Relaxed structures: NbIr3

The amount of Mg in NbIr3 was varied, by putting it in place of one Ir atom in cells of 64, 32 and 16 atoms. In each cell the atoms and the lattice relaxed.

NbIr3 (Pm-3m), relaxed in LDA (GPAW):
{"group": "Pm-3m", "cell": {"a": 3.853}, "sites": [["Ir", "3c", 0, 0.5, 0.5], ["Nb", "1a", 0, 0, 0]]}

NbIr3 (Pm-3m), relaxed in r2SCAN+D3(BJ)-ATM+SOC (our DFT code):
{"group": "Pm-3m", "cell": {"a": 3.893}, "sites": [["Ir", "3c", 0, 0.5, 0.5], ["Nb", "1a", 0, 0, 0]]}

NbIr3 (Pm-3m), relaxed in vdW-DF (SIESTA):
{"group": "Pm-3m", "cell": {"a": 3.963}, "sites": [["Ir", "3c", 0, 0.5, 0.5], ["Nb", "1a", 0, 0, 0]]}

Mg substituting for Ir in NbIr3 (Pm-3m), 2.08% Mg, relaxed in r2SCAN (our DFT code):
{"group": "I4/mmm", "cell": {"a": 11.056, "c": 15.562}, "sites": [["Ir", "2b", 0, 0, 0.5], ["Ir", "4c", 0, 0.5, 0], ["Ir", "4d", 0, 0.5, 0.25], ["Ir", "4e", 0, 0, 0.2481], ["Ir", "8f", 0.25, 0.25, 0.25], ["Ir", "8h", 0.2494, 0.2494, 0], ["Ir", "16m", 0.1247, 0.1247, 0.375], ["Ir", "16m", 0.1261, 0.1261, 0.1257], ["Ir", "32o", 0.1249, 0.375, 0.3749], ["Mg", "2a", 0, 0, 0], ["Nb", "8i", 0, 0.2561, 0], ["Nb", "8j", 0, 0.2491, 0.5], ["Nb", "16n", 0, 0.2496, 0.249]]}

Mg substituting for Ir in NbIr3 (Pm-3m), 2.08% Mg, relaxed in PBEsol (our DFT code):
{"group": "I4/mmm", "cell": {"a": 11.003, "c": 15.497}, "sites": [["Ir", "2b", 0, 0, 0.5], ["Ir", "4c", 0, 0.5, 0], ["Ir", "4d", 0, 0.5, 0.25], ["Ir", "4e", 0, 0, 0.2482], ["Ir", "8f", 0.25, 0.25, 0.25], ["Ir", "8h", 0.2494, 0.2494, 0], ["Ir", "16m", 0.1247, 0.1247, 0.375], ["Ir", "16m", 0.1261, 0.1261, 0.1258], ["Ir", "32o", 0.1249, 0.375, 0.3749], ["Mg", "2a", 0, 0, 0], ["Nb", "8i", 0, 0.2558, 0], ["Nb", "8j", 0, 0.2492, 0.5], ["Nb", "16n", 0, 0.2497, 0.2492]]}

Mg substituting for Ir in NbIr3 (Pm-3m), 4.17% Mg, relaxed in r2SCAN (our DFT code):
{"group": "P4/mmm", "cell": {"a": 7.835, "c": 7.765}, "sites": [["Ir", "1b", 0, 0, 0.5], ["Ir", "1c", 0.5, 0.5, 0], ["Ir", "1d", 0.5, 0.5, 0.5], ["Ir", "2e", 0, 0.5, 0.5], ["Ir", "2f", 0, 0.5, 0], ["Ir", "8s", 0, 0.2518, 0.2513], ["Ir", "8t", 0.2504, 0.5, 0.2505], ["Mg", "1a", 0, 0, 0], ["Nb", "4j", 0.2551, 0.2551, 0], ["Nb", "4k", 0.2491, 0.2491, 0.5]]}

Mg substituting for Ir in NbIr3 (Pm-3m), 4.17% Mg, relaxed in PBEsol (our DFT code):
{"group": "P4/mmm", "cell": {"a": 7.796, "c": 7.736}, "sites": [["Ir", "1b", 0, 0, 0.5], ["Ir", "1c", 0.5, 0.5, 0], ["Ir", "1d", 0.5, 0.5, 0.5], ["Ir", "2e", 0, 0.5, 0.5], ["Ir", "2f", 0, 0.5, 0], ["Ir", "8s", 0, 0.2518, 0.2514], ["Ir", "8t", 0.2504, 0.5, 0.2504], ["Mg", "1a", 0, 0, 0], ["Nb", "4j", 0.2548, 0.2548, 0], ["Nb", "4k", 0.2492, 0.2492, 0.5]]}

Mg substituting for Ir in NbIr3 (Pm-3m), 8.33% Mg, relaxed in r2SCAN (our DFT code):
{"group": "I4/mmm", "cell": {"a": 7.881, "c": 7.721}, "sites": [["Ir", "2b", 0, 0, 0.5], ["Ir", "4c", 0, 0.5, 0], ["Ir", "16n", 0, 0.2513, 0.2509], ["Mg", "2a", 0, 0, 0], ["Nb", "8h", 0.2435, 0.2435, 0.5]]}

Mg substituting for Ir in NbIr3 (Pm-3m), 8.33% Mg, relaxed in PBEsol (our DFT code):
{"group": "I4/mmm", "cell": {"a": 7.837, "c": 7.7}, "sites": [["Ir", "2b", 0, 0, 0.5], ["Ir", "4c", 0, 0.5, 0], ["Ir", "16n", 0, 0.2513, 0.2511], ["Mg", "2a", 0, 0, 0], ["Nb", "8h", 0.2439, 0.2439, 0.5]]}

Mg substituting for Ir in NbIr3 (Pm-3m), 8.33% Mg, relaxed in LDA (GPAW):
{"group": "I4/mmm", "cell": {"a": 7.775, "c": 7.645}, "sites": [["Ir", "2b", 0, 0, 0.5], ["Ir", "4c", 0, 0.5, 0], ["Ir", "16n", 0, 0.2514, 0.2509], ["Mg", "2a", 0, 0, 0], ["Nb", "8h", 0.244, 0.244, 0.5]]}

Mg substituting for Ir in NbIr3 (Pm-3m), 8.33% Mg, relaxed in r2SCAN+D3(BJ)-ATM+SOC (our DFT code):
{"group": "I4/mmm", "cell": {"a": 7.86, "c": 7.715}, "sites": [["Ir", "2b", 0, 0, 0.5], ["Ir", "4c", 0, 0.5, 0], ["Ir", "16n", 0, 0.251, 0.2507], ["Mg", "2a", 0, 0, 0], ["Nb", "8h", 0.244, 0.244, 0.5]]}

Mg substituting for Ir in NbIr3 (Pm-3m), 8.33% Mg, relaxed in HSE06 (our DFT code):
{"group": "I4/mmm", "cell": {"a": 7.844, "c": 7.685}, "sites": [["Ir", "2b", 0, 0, 0.5], ["Ir", "4c", 0, 0.5, 0], ["Ir", "16n", 0, 0.2514, 0.2515], ["Mg", "2a", 0, 0, 0], ["Nb", "8h", 0.2436, 0.2436, 0.5]]}

Mg substituting for Ir in NbIr3 (Pm-3m), 8.33% Mg, relaxed in vdW-DF (SIESTA):
{"group": "I4/mmm", "cell": {"a": 8.02, "c": 7.827}, "sites": [["Ir", "2b", 0, 0, 0.5], ["Ir", "4c", 0, 0.5, 0], ["Ir", "16n", 0, 0.251, 0.2496], ["Mg", "2a", 0, 0, 0], ["Nb", "8h", 0.2426, 0.2426, 0.5]]}
